Relaxed structures: SnPb2CGe2

The amount of P in SnPb2CGe2 was varied, by putting it in place of one Ge atom (next to 4 Pb) in cells of 24 and 12 atoms. In each cell the atoms and the lattice relaxed.

P substituting for Ge (next to 4 Pb) in SnPb2CGe2 (P3m1), 12.5% P, relaxed in PBE (VASP):
{"group": "P3m1", "cell": {"a": 8.481, "c": 10.56}, "sites": [["C", "1b", "1/3", "2/3", 0.7627], ["C", "3d", 0.3338, 0.1669, 0.7576], ["Ge", "1c", "2/3", "1/3", 0.0565], ["Ge", "3d", 0.1657, 0.3313, 0.0666], ["Ge", "3d", 0.5046, 0.0093, 0.4358], ["P", "1a", 0, 0, 0.4278], ["Pb", "1a", 0, 0, 0.696], ["Pb", "1c", "2/3", "1/3", 0.3163], ["Pb", "3d", 0.168, 0.3359, 0.3292], ["Pb", "3d", 0.5003, 0.0005, 0.7009], ["Sn", "1b", "1/3", "2/3", 0.9721], ["Sn", "3d", 0.3299, 0.1649, 0.9662]]}

P substituting for Ge (next to 4 Pb) in SnPb2CGe2 (P3m1), 25% P, relaxed in PBE (VASP):
12
Lattice="2.1223 -3.676 0 -4.2446 0 0 0 0 -21.0989" pbc="T T T"
Sn 0 0 -20.776
C 0 0 -18.574
Pb -2.122 -1.225 -17.933
Ge -2.122 -1.225 -15.113
Pb 0 -2.451 -13.958
Ge 0 -2.451 -11.198
Sn 0 0 -10.183
C 0 0 -7.962
Pb -2.122 -1.225 -7.408
P -2.122 -1.225 -4.624
Pb 0 -2.451 -3.479
Ge 0 -2.451 -0.661
